Relaxed structures: Hg2Zn3SSe4

Biaxial strain was applied to Hg2Zn3SSe4 in the (11-20) plane. Positive strain is tensile. Indices refer to the conventional cell of the ordered crystal (R3m). The atoms and the rest of the lattice relaxed, so that the only stress is the imposed one.

Hg2Zn3SSe4 (R3m), relaxed in r2SCAN (our DFT code):
{"group": "R3m", "cell": {"a": 4.1, "c": 50.746}, "sites": [["Hg", "3a", 0, 0, 0.3955], ["Hg", "3a", 0, 0, 0.8036], ["S", "3a", 0, 0, 0.0434], ["Se", "3a", 0, 0, 0.2523], ["Se", "3a", 0, 0, 0.4475], ["Se", "3a", 0, 0, 0.6492], ["Se", "3a", 0, 0, 0.8556], ["Zn", "3a", 0, 0, 0.204], ["Zn", "3a", 0, 0, 0.601], ["Zn", "3a", 0, 0, 0.9978]]}

Hg2Zn3SSe4 (R3m), relaxed in r2SCAN+SOC (our DFT code):
{"group": "R3m", "cell": {"a": 4.097, "c": 50.621}, "sites": [["Hg", "3a", 0, 0, 0.3955], ["Hg", "3a", 0, 0, 0.8034], ["S", "3a", 0, 0, 0.0438], ["Se", "3a", 0, 0, 0.2523], ["Se", "3a", 0, 0, 0.4475], ["Se", "3a", 0, 0, 0.6494], ["Se", "3a", 0, 0, 0.8553], ["Zn", "3a", 0, 0, 0.2038], ["Zn", "3a", 0, 0, 0.601], ["Zn", "3a", 0, 0, 0.998]]}

Hg2Zn3SSe4 (R3m), relaxed in vdW-DF-C09 (SIESTA):
{"group": "R3m", "cell": {"a": 4.088, "c": 50.09}, "sites": [["Hg", "3a", 0, 0, 0.3949], ["Hg", "3a", 0, 0, 0.8028], ["S", "3a", 0, 0, 0.0442], ["Se", "3a", 0, 0, 0.2527], ["Se", "3a", 0, 0, 0.4473], ["Se", "3a", 0, 0, 0.6498], ["Se", "3a", 0, 0, 0.8552], ["Zn", "3a", 0, 0, 0.2039], ["Zn", "3a", 0, 0, 0.601], ["Zn", "3a", 0, 0, 0.9982]]}

Hg2Zn3SSe4 (R3m), +1.2% biaxial strain in the (11-20) plane, relaxed in r2SCAN (our DFT code):
{"group": "Cm", "cell": {"a": 7.187, "b": 4.057, "c": 17.285, "beta": 97.97}, "sites": [["Hg", "2a", 0.3018, 0.5, 0.4112], ["Hg", "2a", 0.3897, 0, 0.1871], ["S", "2a", 0.0421, 0, 0.13], ["Se", "2a", 0.1504, 0.5, 0.9472], ["Se", "2a", 0.2543, 0, 0.7565], ["Se", "2a", 0.3585, 0.5, 0.5661], ["Se", "2a", 0.4494, 0, 0.3422], ["Zn", "2a", 0.1013, 0.5, 0.8035], ["Zn", "2a", 0.2053, 0, 0.6125], ["Zn", "2a", 0.4973, 0.5, 0.9939]]}

Hg2Zn3SSe4 (R3m), +1.2% biaxial strain in the (11-20) plane, relaxed in PBEsol (our DFT code):
{"group": "Cm", "cell": {"a": 7.146, "b": 4.033, "c": 17.144, "beta": 97.99}, "sites": [["Hg", "2a", 0.3014, 0.5, 0.4106], ["Hg", "2a", 0.3909, 0, 0.1867], ["S", "2a", 0.0432, 0, 0.1309], ["Se", "2a", 0.1507, 0.5, 0.9477], ["Se", "2a", 0.2541, 0, 0.7566], ["Se", "2a", 0.3579, 0.5, 0.5656], ["Se", "2a", 0.4492, 0, 0.3422], ["Zn", "2a", 0.1009, 0.5, 0.8034], ["Zn", "2a", 0.2045, 0, 0.612], ["Zn", "2a", 0.4974, 0.5, 0.9943]]}

Hg2Zn3SSe4 (R3m), +1.2% biaxial strain in the (11-20) plane, relaxed in HSE06 (our DFT code):
{"group": "Cm", "cell": {"a": 7.226, "b": 4.081, "c": 17.292, "beta": 98.01}, "sites": [["Hg", "2a", 0.3005, 0.5, 0.4092], ["Hg", "2a", 0.3916, 0, 0.1873], ["S", "2a", 0.044, 0, 0.1325], ["Se", "2a", 0.1509, 0.5, 0.9482], ["Se", "2a", 0.2539, 0, 0.7561], ["Se", "2a", 0.3571, 0.5, 0.5643], ["Se", "2a", 0.4488, 0, 0.3428], ["Zn", "2a", 0.1011, 0.5, 0.8034], ["Zn", "2a", 0.2042, 0, 0.6111], ["Zn", "2a", 0.498, 0.5, 0.9951]]}

Hg2Zn3SSe4 (R3m), +1.2% biaxial strain in the (11-20) plane, relaxed in vdW-DF-C09 (SIESTA):
{"group": "Cm", "cell": {"a": 7.165, "b": 4.028, "c": 17.067, "beta": 98.04}, "sites": [["Hg", "2a", 0.2951, 0.5, 0.4088], ["Hg", "2a", 0.3873, 0, 0.1857], ["S", "2a", 0.0418, 0, 0.1324], ["Se", "2a", 0.1511, 0.5, 0.9487], ["Se", "2a", 0.2565, 0, 0.7572], ["Se", "2a", 0.3637, 0.5, 0.5645], ["Se", "2a", 0.4456, 0, 0.3417], ["Zn", "2a", 0.102, 0.5, 0.8036], ["Zn", "2a", 0.21, 0, 0.6121], ["Zn", "2a", 0.4968, 0.5, 0.9954]]}

Hg2Zn3SSe4 (R3m), +2.4% biaxial strain in the (11-20) plane, relaxed in r2SCAN (our DFT code):
{"group": "Cm", "cell": {"a": 7.273, "b": 4.019, "c": 17.49, "beta": 97.97}, "sites": [["Hg", "2a", 0.2995, 0.5, 0.4113], ["Hg", "2a", 0.3858, 0, 0.1875], ["S", "2a", 0.0419, 0, 0.1297], ["Se", "2a", 0.1516, 0.5, 0.9469], ["Se", "2a", 0.2558, 0, 0.7561], ["Se", "2a", 0.3603, 0.5, 0.5656], ["Se", "2a", 0.4504, 0, 0.3419], ["Zn", "2a", 0.1015, 0.5, 0.8038], ["Zn", "2a", 0.2059, 0, 0.6128], ["Zn", "2a", 0.4973, 0.5, 0.9944]]}

Hg2Zn3SSe4 (R3m), +2.4% biaxial strain in the (11-20) plane, relaxed in PBEsol (our DFT code):
{"group": "Cm", "cell": {"a": 7.23, "b": 3.992, "c": 17.348, "beta": 97.99}, "sites": [["Hg", "2a", 0.2988, 0.5, 0.4108], ["Hg", "2a", 0.3876, 0, 0.1871], ["S", "2a", 0.0434, 0, 0.1306], ["Se", "2a", 0.152, 0.5, 0.9474], ["Se", "2a", 0.2556, 0, 0.7561], ["Se", "2a", 0.3595, 0.5, 0.5651], ["Se", "2a", 0.4501, 0, 0.3419], ["Zn", "2a", 0.1009, 0.5, 0.8038], ["Zn", "2a", 0.2048, 0, 0.6123], ["Zn", "2a", 0.4973, 0.5, 0.9948]]}

Hg2Zn3SSe4 (R3m), +2.4% biaxial strain in the (11-20) plane, relaxed in HSE06 (our DFT code):
{"group": "Cm", "cell": {"a": 7.311, "b": 4.044, "c": 17.498, "beta": 98.01}, "sites": [["Hg", "2a", 0.298, 0.5, 0.4093], ["Hg", "2a", 0.3887, 0, 0.1878], ["S", "2a", 0.0443, 0, 0.1323], ["Se", "2a", 0.1522, 0.5, 0.9479], ["Se", "2a", 0.2552, 0, 0.7557], ["Se", "2a", 0.3583, 0.5, 0.5637], ["Se", "2a", 0.4495, 0, 0.3426], ["Zn", "2a", 0.1013, 0.5, 0.8037], ["Zn", "2a", 0.2043, 0, 0.6114], ["Zn", "2a", 0.4982, 0.5, 0.9956]]}

Hg2Zn3SSe4 (R3m), +2.4% biaxial strain in the (11-20) plane, relaxed in vdW-DF-C09 (SIESTA):
{"group": "Cm", "cell": {"a": 7.25, "b": 3.97, "c": 17.269, "beta": 98.04}, "sites": [["Hg", "2a", 0.2893, 0.5, 0.4092], ["Hg", "2a", 0.3826, 0, 0.1868], ["S", "2a", 0.0416, 0, 0.1322], ["Se", "2a", 0.1534, 0.5, 0.9483], ["Se", "2a", 0.26, 0, 0.7562], ["Se", "2a", 0.3674, 0.5, 0.5634], ["Se", "2a", 0.4451, 0, 0.3414], ["Zn", "2a", 0.1029, 0.5, 0.8041], ["Zn", "2a", 0.2113, 0, 0.6122], ["Zn", "2a", 0.4964, 0.5, 0.9962]]}

Hg2Zn3SSe4 (R3m), +3.6% biaxial strain in the (11-20) plane, relaxed in r2SCAN (our DFT code):
{"group": "Cm", "cell": {"a": 7.358, "b": 3.984, "c": 17.695, "beta": 97.97}, "sites": [["Hg", "2a", 0.2971, 0.5, 0.4114], ["Hg", "2a", 0.3832, 0, 0.1878], ["S", "2a", 0.0423, 0, 0.1294], ["Se", "2a", 0.1529, 0.5, 0.9466], ["Se", "2a", 0.2569, 0, 0.7558], ["Se", "2a", 0.3612, 0.5, 0.5652], ["Se", "2a", 0.4509, 0, 0.3417], ["Zn", "2a", 0.1018, 0.5, 0.8042], ["Zn", "2a", 0.2061, 0, 0.6131], ["Zn", "2a", 0.4977, 0.5, 0.9948]]}

Hg2Zn3SSe4 (R3m), +3.6% biaxial strain in the (11-20) plane, relaxed in PBEsol (our DFT code):
{"group": "Cm", "cell": {"a": 7.315, "b": 3.956, "c": 17.551, "beta": 97.99}, "sites": [["Hg", "2a", 0.2963, 0.5, 0.4109], ["Hg", "2a", 0.385, 0, 0.1875], ["S", "2a", 0.0438, 0, 0.1304], ["Se", "2a", 0.1534, 0.5, 0.9471], ["Se", "2a", 0.2569, 0, 0.7558], ["Se", "2a", 0.3605, 0.5, 0.5645], ["Se", "2a", 0.4506, 0, 0.3417], ["Zn", "2a", 0.1012, 0.5, 0.8042], ["Zn", "2a", 0.2048, 0, 0.6126], ["Zn", "2a", 0.4976, 0.5, 0.9953]]}

Hg2Zn3SSe4 (R3m), +3.6% biaxial strain in the (11-20) plane, relaxed in r2SCAN+SOC (our DFT code):
{"group": "Cm", "cell": {"a": 7.351, "b": 3.98, "c": 17.652, "beta": 97.98}, "sites": [["Hg", "2a", 0.297, 0.5, 0.4108], ["Hg", "2a", 0.3833, 0, 0.188], ["S", "2a", 0.0427, 0, 0.1304], ["Se", "2a", 0.1531, 0.5, 0.947], ["Se", "2a", 0.2568, 0, 0.7556], ["Se", "2a", 0.3608, 0.5, 0.5644], ["Se", "2a", 0.4509, 0, 0.3418], ["Zn", "2a", 0.1018, 0.5, 0.8042], ["Zn", "2a", 0.2057, 0, 0.6125], ["Zn", "2a", 0.4979, 0.5, 0.9954]]}

Hg2Zn3SSe4 (R3m), +3.6% biaxial strain in the (11-20) plane, relaxed in HSE06 (our DFT code):
{"group": "Cm", "cell": {"a": 7.397, "b": 4.011, "c": 17.703, "beta": 98.01}, "sites": [["Hg", "2a", 0.2959, 0.5, 0.4093], ["Hg", "2a", 0.3866, 0, 0.1883], ["S", "2a", 0.045, 0, 0.1322], ["Se", "2a", 0.1534, 0.5, 0.9476], ["Se", "2a", 0.256, 0, 0.7553], ["Se", "2a", 0.3587, 0.5, 0.5632], ["Se", "2a", 0.4499, 0, 0.3425], ["Zn", "2a", 0.1016, 0.5, 0.804], ["Zn", "2a", 0.2042, 0, 0.6115], ["Zn", "2a", 0.4988, 0.5, 0.9961]]}

Hg2Zn3SSe4 (R3m), +3.6% biaxial strain in the (11-20) plane, relaxed in vdW-DF-C09 (SIESTA):
{"group": "Cm", "cell": {"a": 7.335, "b": 3.916, "c": 17.471, "beta": 98.04}, "sites": [["Hg", "2a", 0.2869, 0.5, 0.4094], ["Hg", "2a", 0.3798, 0, 0.1872], ["S", "2a", 0.0431, 0, 0.1319], ["Se", "2a", 0.157, 0.5, 0.9479], ["Se", "2a", 0.2613, 0, 0.756], ["Se", "2a", 0.3667, 0.5, 0.5626], ["Se", "2a", 0.4468, 0, 0.3408], ["Zn", "2a", 0.1021, 0.5, 0.8047], ["Zn", "2a", 0.2086, 0, 0.6127], ["Zn", "2a", 0.4978, 0.5, 0.9968]]}

Hg2Zn3SSe4 (R3m), +3.6% biaxial strain in the (11-20) plane, other dimensions held, relaxed in r2SCAN (our DFT code):
{"group": "Cm", "cell": {"a": 7.358, "b": 4.1, "c": 17.695, "beta": 97.97}, "sites": [["Hg", "2a", 0.2996, 0.5, 0.4102], ["Hg", "2a", 0.3896, 0, 0.187], ["S", "2a", 0.0433, 0, 0.1302], ["Se", "2a", 0.1511, 0.5, 0.9473], ["Se", "2a", 0.2543, 0, 0.7562], ["Se", "2a", 0.3577, 0.5, 0.5654], ["Se", "2a", 0.4491, 0, 0.3424], ["Zn", "2a", 0.1018, 0.5, 0.804], ["Zn", "2a", 0.205, 0, 0.6126], ["Zn", "2a", 0.4985, 0.5, 0.9948]]}

Hg2Zn3SSe4 (R3m), +3.6% biaxial strain in the (11-20) plane, other dimensions held, relaxed in PBEsol (our DFT code):
{"group": "Cm", "cell": {"a": 7.315, "b": 4.077, "c": 17.551, "beta": 97.99}, "sites": [["Hg", "2a", 0.299, 0.5, 0.4096], ["Hg", "2a", 0.3907, 0, 0.1867], ["S", "2a", 0.0444, 0, 0.1313], ["Se", "2a", 0.1514, 0.5, 0.9478], ["Se", "2a", 0.2542, 0, 0.7562], ["Se", "2a", 0.3572, 0.5, 0.5647], ["Se", "2a", 0.449, 0, 0.3424], ["Zn", "2a", 0.1013, 0.5, 0.8039], ["Zn", "2a", 0.2042, 0, 0.6121], ["Zn", "2a", 0.4985, 0.5, 0.9953]]}

Hg2Zn3SSe4 (R3m), +3.6% biaxial strain in the (11-20) plane, other dimensions held, relaxed in HSE06 (our DFT code):
{"group": "Cm", "cell": {"a": 7.397, "b": 4.122, "c": 17.703, "beta": 98.01}, "sites": [["Hg", "2a", 0.2982, 0.5, 0.4082], ["Hg", "2a", 0.3914, 0, 0.1875], ["S", "2a", 0.0451, 0, 0.1328], ["Se", "2a", 0.1517, 0.5, 0.9482], ["Se", "2a", 0.2539, 0, 0.7558], ["Se", "2a", 0.3562, 0.5, 0.5634], ["Se", "2a", 0.4485, 0, 0.343], ["Zn", "2a", 0.1017, 0.5, 0.8038], ["Zn", "2a", 0.2038, 0, 0.6111], ["Zn", "2a", 0.4994, 0.5, 0.9961]]}

Hg2Zn3SSe4 (R3m), +3.6% biaxial strain in the (11-20) plane, other dimensions held, relaxed in vdW-DF-C09 (SIESTA):
{"group": "Cm", "cell": {"a": 7.335, "b": 4.087, "c": 17.471, "beta": 98.04}, "sites": [["Hg", "2a", 0.2963, 0.5, 0.4072], ["Hg", "2a", 0.3886, 0, 0.1862], ["S", "2a", 0.0443, 0, 0.1335], ["Se", "2a", 0.1523, 0.5, 0.9492], ["Se", "2a", 0.255, 0, 0.7565], ["Se", "2a", 0.3591, 0.5, 0.5627], ["Se", "2a", 0.4482, 0, 0.3419], ["Zn", "2a", 0.1013, 0.5, 0.8042], ["Zn", "2a", 0.2061, 0, 0.6115], ["Zn", "2a", 0.4988, 0.5, 0.9971]]}
